Relaxed structures: Ag3In5Sn

One point defect at a time was put into Ag3In5Sn: Ag vacancy (next to 2 Ag, 6 In and 2 Sn); In vacancy (site 2 of 5); Ag-on-In antisite (site 3 of 5). The perfect cell has 27 atoms. Its lattice was held, and the atoms relaxed.

Ag3In5Sn (Cm), relaxed in r2SCAN:
{"group": "Cm", "cell": {"a": 16.413, "b": 3.2, "c": 9.352, "beta": 124.26}, "sites": [["Ag", "2a", 0.1641, 0.5, 0.9994], ["Ag", "2a", 0.4046, 0.5, 0.3579], ["Ag", "2a", 0.431, 0, 0.6469], ["In", "2a", 0.0026, 0, 0.974], ["In", "2a", 0.0589, 0.5, 0.3321], ["In", "2a", 0.0982, 0, 0.6855], ["In", "2a", 0.2363, 0, 0.3146], ["In", "2a", 0.2761, 0.5, 0.6627], ["Sn", "2a", 0.3283, 0, 0.0268]]}

Ag3In5Sn (Cm), relaxed in PBEsol:
{"group": "Cm", "cell": {"a": 16.193, "b": 3.174, "c": 9.205, "beta": 123.57}, "sites": [["Ag", "2a", 0.1637, 0.5, 0.9988], ["Ag", "2a", 0.4061, 0.5, 0.3584], ["Ag", "2a", 0.4294, 0, 0.6452], ["In", "2a", 0.0015, 0, 0.9722], ["In", "2a", 0.06, 0.5, 0.333], ["In", "2a", 0.0973, 0, 0.6858], ["In", "2a", 0.2371, 0, 0.3137], ["In", "2a", 0.2757, 0.5, 0.664], ["Sn", "2a", 0.3293, 0, 0.0288]]}

A neutral Ag vacancy (next to 2 Ag, 6 In and 2 Sn) in Ag3In5Sn (Cm), 27-atom cell, relaxed in r2SCAN:
26
Lattice="3.4843 0 -8.6792 0 9.5998 0 8.0157 4.7999 -1.7601" pbc="T T T"
In 11.263 8.05 -10.164
In 11.263 11.149 -10.164
Ag 8.971 3.322 -9.846
Ag 8.971 6.277 -9.846
In 3.554 9.6 -8.52
In 8.83 8.076 -7.53
In 8.83 11.124 -7.53
In 8.779 4.8 -7.31
In 5.897 3.162 -6.516
In 5.897 6.437 -6.516
In 5.885 9.6 -6.394
Ag 3.34 1.604 -5.865
Ag 3.406 4.8 -5.856
Ag 3.34 7.995 -5.865
In 8.25 6.44 -4.461
In 8.25 12.76 -4.461
In 8.144 9.6 -4.332
In 5.345 4.8 -3.694
Ag 2.681 3.25 -3.484
Ag 2.681 6.349 -3.484
In 5.238 8.025 -3.494
Ag 2.756 9.6 -3.471
In 5.238 11.175 -3.494
Sn 2.973 8.003 -0.921
Sn 2.973 11.196 -0.921
Sn 2.85 4.8 -0.833

A neutral Ag vacancy (next to 2 Ag, 6 In and 2 Sn) in Ag3In5Sn (Cm), 27-atom cell, relaxed in PBEsol:
26
Lattice="3.3848 0 -8.5602 0 9.5225 0 7.9196 4.7612 -1.6827" pbc="T T T"
In 11.085 7.972 -9.981
In 11.085 11.073 -9.981
Ag 8.729 3.277 -9.681
Ag 8.729 6.245 -9.681
In 3.357 9.522 -8.35
In 8.733 8 -7.383
In 8.733 11.045 -7.383
In 8.679 4.761 -7.185
In 5.799 3.148 -6.407
In 5.799 6.374 -6.407
In 5.797 9.522 -6.39
Ag 3.351 4.761 -5.767
Ag 3.315 1.588 -5.746
Ag 3.315 7.935 -5.746
In 8.118 6.376 -4.35
In 8.051 9.522 -4.333
In 8.118 12.669 -4.35
In 5.259 4.761 -3.606
Ag 2.657 3.202 -3.413
Ag 2.657 6.32 -3.413
In 5.184 7.983 -3.421
Ag 2.686 9.522 -3.379
In 5.184 11.062 -3.421
Sn 2.752 4.761 -0.818
Sn 2.88 7.938 -0.84
Sn 2.88 11.107 -0.84

A neutral In vacancy (site 2 of 5) in Ag3In5Sn (Cm), 27-atom cell, relaxed in r2SCAN:
26
Lattice="3.4843 0 -8.6792 0 9.5998 0 8.0157 4.7999 -1.7601" pbc="T T T"
In 11.038 11.2 -10.293
In 11.286 4.76 -10.115
In 11.286 8.04 -10.115
In 8.917 4.734 -7.414
In 8.917 8.066 -7.414
In 9.079 11.2 -7.423
In 5.702 6.4 -6.66
In 5.996 3.132 -6.442
In 5.996 9.667 -6.442
Ag 3.45 1.6 -5.783
Ag 3.523 4.674 -5.763
Ag 3.523 8.126 -5.763
In 8.169 6.4 -4.774
In 8.33 9.63 -4.421
In 8.33 12.77 -4.421
In 5.496 4.679 -3.641
In 5.496 8.12 -3.641
Ag 2.899 3.15 -3.394
Ag 2.967 6.4 -3.408
Ag 2.899 9.65 -3.394
Ag 5.066 3.046 -1.303
Ag 5.066 9.753 -1.303
Ag 5.307 6.4 -1.228
Sn 2.447 1.6 -0.881
Sn 2.796 4.79 -0.74
Sn 2.796 8.01 -0.74

A neutral In vacancy (site 2 of 5) in Ag3In5Sn (Cm), 27-atom cell, relaxed in PBEsol:
26
Lattice="3.3848 0 -8.5602 0 9.5225 0 7.9196 4.7612 -1.6827" pbc="T T T"
In 10.974 11.11 -10.087
In 11.101 4.752 -9.939
In 11.101 7.945 -9.939
In 8.768 4.749 -7.27
In 8.768 7.947 -7.27
In 8.842 11.11 -7.262
In 5.707 6.348 -6.471
In 5.848 3.129 -6.351
In 5.848 9.568 -6.351
Ag 3.408 1.587 -5.679
Ag 3.385 4.707 -5.711
Ag 3.385 7.99 -5.711
In 8.079 6.348 -4.478
In 8.177 9.539 -4.358
In 8.177 12.681 -4.358
In 5.324 4.623 -3.579
In 5.324 8.074 -3.579
Ag 2.855 6.348 -3.355
Ag 2.799 3.119 -3.34
Ag 2.799 9.578 -3.34
Ag 5.125 3.07 -1.224
Ag 5.21 6.348 -1.2
Ag 5.125 9.627 -1.224
Sn 2.629 1.587 -0.812
Sn 2.732 4.752 -0.758
Sn 2.732 7.945 -0.758

A neutral Ag-on-In antisite (site 3 of 5) in Ag3In5Sn (Cm), 27-atom cell, relaxed in r2SCAN:
27
Lattice="3.4843 0 -8.6792 0 9.5998 0 8.0157 4.7999 -1.7601" pbc="T T T"
Ag 9.008 6.4 -9.769
Ag 8.998 9.66 -9.838
Ag 8.998 12.739 -9.838
In 3.429 3.221 -8.477
In 3.497 6.4 -8.502
In 3.429 9.579 -8.477
In 8.746 4.687 -7.355
In 8.746 8.112 -7.355
Ag 8.746 11.2 -7.376
In 5.823 3.193 -6.476
In 5.823 9.607 -6.476
In 5.943 6.4 -6.445
Ag 3.22 1.6 -5.857
Ag 3.272 4.854 -5.884
Ag 3.272 7.945 -5.884
In 8.231 9.626 -4.539
In 8.231 12.773 -4.539
In 8.284 6.4 -4.364
In 5.269 11.2 -3.667
In 5.257 4.8 -3.621
In 5.257 8 -3.621
Ag 2.693 6.4 -3.512
Ag 2.728 3.167 -3.439
Ag 2.728 9.633 -3.439
Sn 2.926 4.817 -0.936
Sn 2.926 7.983 -0.936
Sn 2.974 11.2 -0.688

A neutral Ag-on-In antisite (site 3 of 5) in Ag3In5Sn (Cm), 27-atom cell, relaxed in PBEsol:
27
Lattice="3.3848 0 -8.5602 0 9.5225 0 7.9196 4.7612 -1.6827" pbc="T T T"
Ag 8.802 9.563 -9.657
Ag 8.802 12.656 -9.657
Ag 8.799 6.348 -9.602
In 3.347 6.348 -8.363
In 3.319 3.187 -8.347
In 3.319 9.51 -8.347
In 8.661 4.655 -7.213
In 8.661 8.041 -7.213
Ag 8.573 11.11 -7.215
In 5.74 3.171 -6.393
In 5.833 6.348 -6.387
In 5.74 9.525 -6.393
Ag 3.209 1.587 -5.773
Ag 3.218 4.83 -5.778
Ag 3.218 7.867 -5.778
In 8.104 9.543 -4.43
In 8.104 12.676 -4.43
In 8.149 6.348 -4.303
In 5.209 11.11 -3.578
In 5.184 4.769 -3.545
In 5.184 7.928 -3.545
Ag 2.694 3.143 -3.377
Ag 2.625 6.348 -3.43
Ag 2.694 9.554 -3.377
Sn 2.845 4.772 -0.878
Sn 2.845 7.925 -0.878
Sn 2.931 11.11 -0.707
